Relaxed structures: ZrAu2CuZn2

In ZrAu2CuZn2, a fraction x of the Zr atoms was replaced by Hf. Every composition used one cell of 12 atoms with 2 of these sites, and the atoms and the lattice relaxed.

ZrAu2CuZn2 (C2/m), relaxed in r2SCAN (our DFT code):
{"group": "C2/m", "cell": {"a": 7.578, "b": 4.386, "c": 5.923, "beta": 90.01}, "sites": [["Au", "4i", "1/6", 0.5, 0.2415], ["Cu", "2c", 0, 0, 0.5], ["Zn", "4i", 0.1671, 0.5, 0.6895], ["Zr", "2a", 0, 0, 0]]}

ZrAu2CuZn2 (C2/m), relaxed in PBEsol (our DFT code):
{"group": "C2/m", "cell": {"a": 7.574, "b": 4.381, "c": 5.799, "beta": 90.05}, "sites": [["Au", "4i", 0.1668, 0.5, 0.2418], ["Cu", "2c", 0, 0, 0.5], ["Zn", "4i", 0.1668, 0.5, 0.6972], ["Zr", "2a", 0, 0, 0]]}

ZrAu2CuZn2 (C2/m), relaxed in r2SCAN+SOC (our DFT code):
{"group": "C2/m", "cell": {"a": 7.549, "b": 4.368, "c": 5.945, "beta": 90.06}, "sites": [["Au", "4i", 0.1668, 0.5, 0.2418], ["Cu", "2c", 0, 0, 0.5], ["Zn", "4i", 0.1668, 0.5, 0.6878], ["Zr", "2a", 0, 0, 0]]}

ZrAu2CuZn2 (C2/m), relaxed in HSE06 (our DFT code):
{"group": "C2/m", "cell": {"a": 7.644, "b": 4.423, "c": 5.913, "beta": 90.12}, "sites": [["Au", "4i", 0.1669, 0.5, 0.2342], ["Cu", "2c", 0, 0, 0.5], ["Zn", "4i", 0.1668, 0.5, 0.6882], ["Zr", "2a", 0, 0, 0]]}

ZrAu2CuZn2 (C2/m), relaxed in HSEsol (our DFT code):
{"group": "C2/m", "cell": {"a": 7.56, "b": 4.375, "c": 5.85, "beta": 90.06}, "sites": [["Au", "4i", 0.1667, 0.5, 0.2366], ["Cu", "2c", 0, 0, 0.5], ["Zn", "4i", 0.167, 0.5, 0.6882], ["Zr", "2a", 0, 0, 0]]}

HfZrAu4Cu2Zn4 (C2/m), relaxed in PBEsol (our DFT code):
{"group": "C2/m", "cell": {"a": 13.8, "b": 4.379, "c": 7.572, "beta": 123.21}, "sites": [["Au", "4i", 0.1171, 0.5, 0.9509], ["Au", "4i", 0.1211, 0, 0.4537], ["Cu", "4i", 0.2487, 0, 0.2485], ["Hf", "2a", 0, 0, 0], ["Zn", "4i", 0.1501, 0.5, 0.3167], ["Zn", "4i", 0.1538, 0, 0.8208], ["Zr", "2d", 0, 0.5, 0.5]]}

HfZrAu4Cu2Zn4 (C2/m), relaxed in r2SCAN+SOC (our DFT code):
{"group": "C2/m", "cell": {"a": 13.992, "b": 4.362, "c": 7.565, "beta": 122.55}, "sites": [["Au", "4i", 0.1137, 0.5, 0.9455], ["Au", "4i", 0.1257, 0, 0.4604], ["Cu", "4i", 0.2473, 0, 0.2486], ["Hf", "2a", 0, 0, 0], ["Zn", "4i", 0.1485, 0.5, 0.3135], ["Zn", "4i", 0.1619, 0, 0.8301], ["Zr", "2d", 0, 0.5, 0.5]]}

HfZrAu4Cu2Zn4 (C2/m), relaxed in HSE06 (our DFT code):
{"group": "C2/m", "cell": {"a": 14.033, "b": 4.423, "c": 7.643, "beta": 122.93}, "sites": [["Au", "4i", 0.1137, 0.5, 0.9473], ["Au", "4i", 0.1182, 0, 0.4513], ["Cu", "4i", 0.2488, 0, 0.2496], ["Hf", "2a", 0, 0, 0], ["Zn", "4i", 0.1537, 0.5, 0.3203], ["Zn", "4i", 0.158, 0, 0.8254], ["Zr", "2d", 0, 0.5, 0.5]]}

HfZrAu4Cu2Zn4 (C2/m), relaxed in HSEsol (our DFT code):
{"group": "C2/m", "cell": {"a": 13.878, "b": 4.371, "c": 7.561, "beta": 122.88}, "sites": [["Au", "4i", 0.1123, 0.5, 0.9448], ["Au", "4i", 0.1225, 0, 0.457], ["Cu", "4i", 0.2483, 0, 0.2499], ["Hf", "2a", 0, 0, 0], ["Zn", "4i", 0.1505, 0.5, 0.3162], ["Zn", "4i", 0.1609, 0, 0.8293], ["Zr", "2d", 0, 0.5, 0.5]]}

HfZrAu4Cu2Zn4 (C2/m), relaxed in AM05 (SIESTA):
{"group": "C2/m", "cell": {"a": 13.643, "b": 4.403, "c": 7.61, "beta": 123.81}, "sites": [["Au", "4i", 0.1108, 0.5, 0.9457], ["Au", "4i", 0.1123, 0, 0.4442], ["Cu", "4i", 0.2486, 0, 0.2481], ["Hf", "2a", 0, 0, 0], ["Zn", "4i", 0.1559, 0.5, 0.3228], ["Zn", "4i", 0.1565, 0, 0.8235], ["Zr", "2d", 0, 0.5, 0.5]]}

HfAu2CuZn2 (C2/m), relaxed in r2SCAN (our DFT code):
{"group": "C2/m", "cell": {"a": 7.576, "b": 4.389, "c": 5.836, "beta": 90.11}, "sites": [["Au", "4i", 0.1668, 0.5, 0.2354], ["Cu", "2c", 0, 0, 0.5], ["Hf", "2a", 0, 0, 0], ["Zn", "4i", 0.167, 0.5, 0.6916]]}

HfAu2CuZn2 (C2/m), relaxed in PBEsol (our DFT code):
{"group": "C2/m", "cell": {"a": 7.565, "b": 4.379, "c": 5.747, "beta": 90.12}, "sites": [["Au", "4i", 0.1669, 0.5, 0.2346], ["Cu", "2c", 0, 0, 0.5], ["Hf", "2a", 0, 0, 0], ["Zn", "4i", 0.1668, 0.5, 0.695]]}
